Computed properties of Na2Ga2SSe3 (R3m)

Na2Ga2SSe3 was modelled from In2Ga2SSe3 (R3m; itself made from GaSe by substitution) by replacing In by Na.

Our DFT code relaxed the cell in r2SCAN+D3(BJ), with our DFT code's soft PAW datasets, plane waves to 500 eV, Gaussian smearing of 0.1 eV. That geometry also served for the hybrid HSE06+D3(BJ) (our DFT code). A copy was also relaxed with rVV10 (our DFT code) and BEEF-vdW (VASP).

Computing times, on virtual CPUs of a shared AMD EPYC server
Method | k-points | One run
r2SCAN+D3(BJ) (our DFT code) | 11×11×11 | 3.3 min on 2 CPUs
r2SCAN+D3(BJ) (VASP) | 11×11×11 | not given
rVV10 (our DFT code) | 11×11×11 | 3.8 min on 1 CPU
BEEF-vdW (VASP) | 11×11×11 | not given
HSE06+D3(BJ) (our DFT code) | 10×10×10 | 2.9 min on 16 CPUs
One run is the wall time to compute the 8-atom cell from scratch, at fixed geometry with those k-points, plus any analysis of its bands, orbitals and charges, which differs between methods.

A machine-learned potential finds that this structure, once disturbed, distorts and gains at least 312 meV per atom. The formation energy's elemental references include the S8 molecule. HSE06+D3(BJ) tends to make a metal's bands too wide and its moments too large, so a GGA is often nearer to measurement. BEEF-vdW is a GGA with nonlocal correlation for dispersion forces, fitted with surface chemistry in mind. The density of states is a broadened average over interpolated bands, and can be 20% or more from the value at the Fermi level itself.

Formation energy (eV/atom): r2SCAN+D3(BJ) gives −0.201, rVV10 gives −0.210, BEEF-vdW gives −0.182
Volume per atom (Å³): r2SCAN+D3(BJ) gives 25.12, rVV10 gives 26.68, BEEF-vdW gives 27.48
Density of states at E_F (states/eV per atom): r2SCAN+D3(BJ) gives 0.93, HSE06+D3(BJ) gives 0.82, rVV10 gives 0.99, BEEF-vdW gives 1.09

It has no band gap in r2SCAN+D3(BJ). It has none in HSE06+D3(BJ) either.

The crystal is trigonal (R3m). Its primitive cell in extended XYZ format, in Å:
8
Lattice="3.7221 0 0 -1.861 -3.2234 0 0 2.1489 -16.7508" pbc="T T T"
S 0 0 -11.086
Ga 1.861 -1.074 -15.131
Ga 1.861 1.074 -10.027
Se 1.861 1.074 -13.934
Se 1.861 -1.074 -3.241
Se 0 0 -5.148
Na 0 -2.149 -7.08
Na 0 0 -1.323